Relaxed structures: Ga5AlP6

Biaxial strain was applied to Ga5AlP6 in the (001) plane. Positive strain is tensile. Indices refer to the conventional cell of the ordered crystal (Cm). On the cubic axes of the simpler crystal in which Al and Ga aren't told apart, (001) is of the type {111}. The atoms and the rest of the lattice relaxed, so that the only stress is the imposed one.

Ga5AlP6 (Cm), -2% biaxial strain in the (001) plane, relaxed in PBEsol (VASP):
{"group": "Cm", "cell": {"a": 6.531, "b": 11.313, "c": 6.71, "beta": 108.93}, "sites": [["Al", "2a", 0.3324, 0.5, 0.4975], ["Ga", "2a", 0.3326, 0, 0.9977], ["Ga", "4b", 0.3326, 0.333, 0.9977], ["Ga", "4b", 0.3326, 0.1666, 0.4979], ["P", "2a", 0.2089, 0.5, 0.1261], ["P", "2a", 0.2097, 0, 0.6276], ["P", "4b", 0.2089, 0.3329, 0.6276], ["P", "4b", 0.2091, 0.1665, 0.1274]]}

Ga5AlP6 (Cm), -1% biaxial strain in the (001) plane, relaxed in PBEsol (VASP):
{"group": "Cm", "cell": {"a": 6.598, "b": 11.429, "c": 6.687, "beta": 109.2}, "sites": [["Al", "2a", 0.1671, 0, 0.5012], ["Ga", "2a", 0.167, 0.5, 0.0012], ["Ga", "4b", 0.167, 0.3334, 0.501], ["Ga", "4b", 0.1671, 0.167, 0.0011], ["P", "2a", 0.2906, 0.5, 0.3736], ["P", "2a", 0.2915, 0, 0.8749], ["P", "4b", 0.2913, 0.3335, 0.8737], ["P", "4b", 0.2915, 0.1672, 0.3737]]}

Ga5AlP6 (Cm), +1% biaxial strain in the (001) plane, relaxed in PBEsol (VASP):
{"group": "Cm", "cell": {"a": 6.731, "b": 11.66, "c": 6.645, "beta": 109.73}, "sites": [["Al", "2a", 0.1663, 0, 0.4988], ["Ga", "2a", 0.1662, 0.5, 0.9991], ["Ga", "4b", 0.1663, 0.3334, 0.4989], ["Ga", "4b", 0.1664, 0.167, 0.9991], ["P", "2a", 0.2913, 0.5, 0.3759], ["P", "2a", 0.2921, 0, 0.8766], ["P", "4b", 0.292, 0.3334, 0.8758], ["P", "4b", 0.2923, 0.1672, 0.376]]}

Ga5AlP6 (Cm), +2% biaxial strain in the (001) plane, relaxed in PBEsol (VASP):
{"group": "Cm", "cell": {"a": 6.798, "b": 11.775, "c": 6.626, "beta": 110.0}, "sites": [["Al", "2a", 0.3341, 0.5, 0.5023], ["Ga", "2a", 0.3342, 0, 0.0018], ["Ga", "4b", 0.3338, 0.3331, 0.0019], ["Ga", "4b", 0.334, 0.1666, 0.5021], ["P", "2a", 0.2077, 0.5, 0.1226], ["P", "2a", 0.2084, 0, 0.623], ["P", "4b", 0.2073, 0.3328, 0.623], ["P", "4b", 0.2077, 0.1666, 0.1233]]}

Ga5AlP6 (Cm), +2% biaxial strain in the (001) plane, other dimensions held, relaxed in PBEsol (VASP):
{"group": "Cm", "cell": {"a": 6.798, "b": 11.775, "c": 6.68, "beta": 109.83}, "sites": [["Al", "2a", 0.3338, 0.5, 0.5015], ["Ga", "2a", 0.3339, 0, 0.0011], ["Ga", "4b", 0.3336, 0.3331, 0.0012], ["Ga", "4b", 0.3338, 0.1666, 0.5014], ["P", "2a", 0.2079, 0.5, 0.1233], ["P", "2a", 0.2085, 0, 0.6237], ["P", "4b", 0.2076, 0.3329, 0.6237], ["P", "4b", 0.2079, 0.1666, 0.1239]]}
